Relaxed structures: InGeI2Br

In InGeI2Br, a fraction x of the Ge atoms was replaced by Pb. Every composition used one cell of 10 atoms with 2 of these sites, and the atoms and the lattice relaxed.

InGeI2Br (Cm), relaxed in vdW-DF3-opt1 (Quantum ESPRESSO):
{"group": "Cm", "cell": {"a": 14.22, "b": 4.269, "c": 11.557, "beta": 104.41}, "sites": [["Br", "2a", 0.1593, 0.5, 0.6091], ["Br", "2a", 0.3629, 0.5, 0.1121], ["Ge", "2a", 0.2489, 0, 0.1644], ["Ge", "2a", 0.2551, 0.5, 0.8283], ["I", "2a", 0.1056, 0.5, 0.1898], ["I", "2a", 0.1322, 0, 0.8982], ["I", "2a", 0.3394, 0, 0.4121], ["I", "2a", 0.3928, 0, 0.7972], ["In", "2a", 0.0193, 0, 0.3598], ["In", "2a", 0.4846, 0.5, 0.629]]}

InGeI2Br (Cm), relaxed in r2SCAN+rVV10 (our DFT code):
{"group": "Cm", "cell": {"a": 14.387, "b": 4.29, "c": 11.615, "beta": 103.79}, "sites": [["Br", "2a", 0.1634, 0.5, 0.6111], ["Br", "2a", 0.3617, 0.5, 0.1178], ["Ge", "2a", 0.2471, 0, 0.1687], ["Ge", "2a", 0.2565, 0.5, 0.8249], ["I", "2a", 0.1056, 0.5, 0.1935], ["I", "2a", 0.1348, 0, 0.8949], ["I", "2a", 0.3356, 0, 0.4106], ["I", "2a", 0.3932, 0, 0.7911], ["In", "2a", 0.0109, 0, 0.3563], ["In", "2a", 0.4912, 0.5, 0.6311]]}

InGeI2Br (Cm), relaxed in HSE06 (our DFT code):
{"group": "Cm", "cell": {"a": 14.914, "b": 4.352, "c": 12.228, "beta": 106.14}, "sites": [["Br", "2a", 0.155, 0.5, 0.6219], ["Br", "2a", 0.3566, 0.5, 0.1244], ["Ge", "2a", 0.2472, 0, 0.1702], ["Ge", "2a", 0.2558, 0.5, 0.823], ["I", "2a", 0.1142, 0.5, 0.1983], ["I", "2a", 0.1434, 0, 0.893], ["I", "2a", 0.3456, 0, 0.4012], ["I", "2a", 0.3858, 0, 0.7807], ["In", "2a", 0.0118, 0, 0.3498], ["In", "2a", 0.4847, 0.5, 0.6374]]}

InGeI2Br (Cm), relaxed in HISS (our DFT code):
{"group": "Cm", "cell": {"a": 14.777, "b": 4.341, "c": 12.123, "beta": 105.84}, "sites": [["Br", "2a", 0.1579, 0.5, 0.6222], ["Br", "2a", 0.3575, 0.5, 0.1257], ["Ge", "2a", 0.2465, 0, 0.1709], ["Ge", "2a", 0.2567, 0.5, 0.8236], ["I", "2a", 0.1117, 0.5, 0.1976], ["I", "2a", 0.1419, 0, 0.8911], ["I", "2a", 0.3423, 0, 0.4015], ["I", "2a", 0.3878, 0, 0.7801], ["In", "2a", 0.0118, 0, 0.351], ["In", "2a", 0.486, 0.5, 0.6361]]}

InGeI2Br (Cm), relaxed in LDA (CP2K):
{"group": "Cm", "cell": {"a": 14.02, "b": 4.226, "c": 11.376, "beta": 103.87}, "sites": [["Br", "2a", 0.1598, 0.5, 0.6095], ["Br", "2a", 0.3611, 0.5, 0.1106], ["Ge", "2a", 0.2457, 0, 0.1655], ["Ge", "2a", 0.2588, 0.5, 0.8302], ["I", "2a", 0.1026, 0.5, 0.1917], ["I", "2a", 0.1332, 0, 0.8986], ["I", "2a", 0.3393, 0, 0.4142], ["I", "2a", 0.3957, 0, 0.7935], ["In", "2a", 0.0108, 0, 0.3581], ["In", "2a", 0.4929, 0.5, 0.628]]}

In2PbGeI4Br2 (Cm), relaxed in PBEsol (our DFT code):
{"group": "Cm", "cell": {"a": 14.872, "b": 4.375, "c": 11.728, "beta": 105.58}, "sites": [["Br", "2a", 0.1389, 0.5, 0.5969], ["Br", "2a", 0.3534, 0.5, 0.1151], ["Ge", "2a", 0.2453, 0, 0.1697], ["I", "2a", 0.1209, 0.5, 0.2118], ["I", "2a", 0.1259, 0, 0.9043], ["I", "2a", 0.3538, 0, 0.4055], ["I", "2a", 0.3939, 0, 0.7762], ["In", "2a", 0.015, 0, 0.3567], ["In", "2a", 0.4937, 0.5, 0.6282], ["Pb", "2a", 0.2592, 0.5, 0.8356]]}

In2PbGeI4Br2 (Cm), relaxed in vdW-DF3-opt1 (Quantum ESPRESSO):
{"group": "Cm", "cell": {"a": 14.588, "b": 4.397, "c": 11.675, "beta": 104.64}, "sites": [["Br", "2a", 0.1443, 0.5, 0.5919], ["Br", "2a", 0.3594, 0.5, 0.114], ["Ge", "2a", 0.2485, 0, 0.171], ["I", "2a", 0.1148, 0.5, 0.2019], ["I", "2a", 0.122, 0, 0.9061], ["I", "2a", 0.3459, 0, 0.4096], ["I", "2a", 0.396, 0, 0.7828], ["In", "2a", 0.0203, 0, 0.3593], ["In", "2a", 0.4922, 0.5, 0.6274], ["Pb", "2a", 0.2565, 0.5, 0.8359]]}

In2PbGeI4Br2 (Cm), relaxed in r2SCAN+rVV10 (our DFT code):
{"group": "Cm", "cell": {"a": 14.689, "b": 4.429, "c": 11.724, "beta": 103.3}, "sites": [["Br", "2a", 0.1524, 0.5, 0.5988], ["Br", "2a", 0.3568, 0.5, 0.1164], ["Ge", "2a", 0.2424, 0, 0.1744], ["I", "2a", 0.1123, 0.5, 0.2059], ["I", "2a", 0.1254, 0, 0.902], ["I", "2a", 0.3381, 0, 0.407], ["I", "2a", 0.3982, 0, 0.7743], ["In", "2a", 0.0019, 0, 0.3536], ["In", "2a", 0.0088, 0, 0.6298], ["Pb", "2a", 0.2638, 0.5, 0.8379]]}

In2PbGeI4Br2 (Cm), relaxed in HISS (our DFT code):
{"group": "Cm", "cell": {"a": 15.187, "b": 4.477, "c": 12.237, "beta": 106.53}, "sites": [["Br", "2a", 0.1412, 0.5, 0.6107], ["Br", "2a", 0.3506, 0.5, 0.1206], ["Ge", "2a", 0.2437, 0, 0.174], ["I", "2a", 0.1218, 0.5, 0.2101], ["I", "2a", 0.1326, 0, 0.8984], ["I", "2a", 0.3504, 0, 0.397], ["I", "2a", 0.3895, 0, 0.7699], ["In", "2a", 0.0087, 0, 0.3479], ["In", "2a", 0.498, 0.5, 0.6348], ["Pb", "2a", 0.2633, 0.5, 0.8366]]}

In2PbGeI4Br2 (Cm), relaxed in LDA (CP2K):
{"group": "Cm", "cell": {"a": 14.366, "b": 4.34, "c": 11.497, "beta": 103.85}, "sites": [["Br", "2a", 0.148, 0.5, 0.5953], ["Br", "2a", 0.3574, 0.5, 0.1152], ["Ge", "2a", 0.2443, 0, 0.1715], ["I", "2a", 0.1105, 0.5, 0.2048], ["I", "2a", 0.1249, 0, 0.9048], ["I", "2a", 0.3442, 0, 0.4113], ["I", "2a", 0.3998, 0, 0.7782], ["In", "2a", 0.0014, 0, 0.6266], ["In", "2a", 0.0081, 0, 0.3564], ["Pb", "2a", 0.2612, 0.5, 0.8359]]}

InPbI2Br (Cm), relaxed in r2SCAN (our DFT code):
{"group": "Cm", "cell": {"a": 15.07, "b": 4.638, "c": 12.404, "beta": 105.26}, "sites": [["Br", "2a", 0.1449, 0.5, 0.6133], ["Br", "2a", 0.3577, 0.5, 0.1167], ["I", "2a", 0.0999, 0.5, 0.2059], ["I", "2a", 0.1343, 0, 0.8947], ["I", "2a", 0.3574, 0, 0.4123], ["I", "2a", 0.3934, 0, 0.7732], ["In", "2a", 0.0026, 0, 0.6303], ["In", "2a", 0.0041, 0, 0.3533], ["Pb", "2a", 0.2381, 0, 0.1674], ["Pb", "2a", 0.2676, 0.5, 0.8331]]}

InPbI2Br (Cm), relaxed in r2SCAN+rVV10 (our DFT code):
{"group": "Cm", "cell": {"a": 14.618, "b": 4.595, "c": 11.979, "beta": 103.02}, "sites": [["Br", "2a", 0.1493, 0.5, 0.6034], ["Br", "2a", 0.364, 0.5, 0.1104], ["I", "2a", 0.0974, 0.5, 0.2046], ["I", "2a", 0.1265, 0, 0.8971], ["I", "2a", 0.3501, 0, 0.4197], ["I", "2a", 0.3976, 0, 0.7784], ["In", "2a", 0.0031, 0, 0.6281], ["In", "2a", 0.0057, 0, 0.3582], ["Pb", "2a", 0.2426, 0, 0.168], ["Pb", "2a", 0.2636, 0.5, 0.8321]]}

InPbI2Br (Cm), relaxed in HSE06 (our DFT code):
{"group": "Cm", "cell": {"a": 15.54, "b": 4.635, "c": 12.976, "beta": 108.89}, "sites": [["Br", "2a", 0.1273, 0.5, 0.6246], ["Br", "2a", 0.3588, 0.5, 0.1165], ["I", "2a", 0.1151, 0.5, 0.206], ["I", "2a", 0.1364, 0, 0.8985], ["I", "2a", 0.3763, 0, 0.7689], ["I", "2a", 0.3787, 0, 0.4044], ["In", "2a", 0.0192, 0, 0.3443], ["In", "2a", 0.4828, 0.5, 0.6378], ["Pb", "2a", 0.2452, 0, 0.1647], ["Pb", "2a", 0.2602, 0.5, 0.8344]]}

InPbI2Br (Cm), relaxed in BLYP (SIESTA):
{"group": "Cm", "cell": {"a": 15.75, "b": 4.719, "c": 13.541, "beta": 109.99}, "sites": [["Br", "2a", 0.1216, 0.5, 0.6271], ["Br", "2a", 0.3597, 0.5, 0.112], ["I", "2a", 0.1082, 0.5, 0.1892], ["I", "2a", 0.1334, 0, 0.9016], ["I", "2a", 0.3821, 0, 0.7879], ["I", "2a", 0.3858, 0, 0.4015], ["In", "2a", 0.0258, 0, 0.34], ["In", "2a", 0.4784, 0.5, 0.6387], ["Pb", "2a", 0.2459, 0, 0.1616], ["Pb", "2a", 0.2592, 0.5, 0.8404]]}

InPbI2Br (Cm), relaxed in LDA (CP2K):
{"group": "Cm", "cell": {"a": 14.334, "b": 4.47, "c": 11.712, "beta": 103.21}, "sites": [["Br", "2a", 0.1478, 0.5, 0.6015], ["Br", "2a", 0.366, 0.5, 0.1097], ["I", "2a", 0.0962, 0.5, 0.2034], ["I", "2a", 0.1251, 0, 0.8976], ["I", "2a", 0.3516, 0, 0.4225], ["I", "2a", 0.3991, 0, 0.7782], ["In", "2a", 0.0012, 0, 0.6263], ["In", "2a", 0.0069, 0, 0.3596], ["Pb", "2a", 0.2433, 0, 0.1682], ["Pb", "2a", 0.2628, 0.5, 0.8331]]}
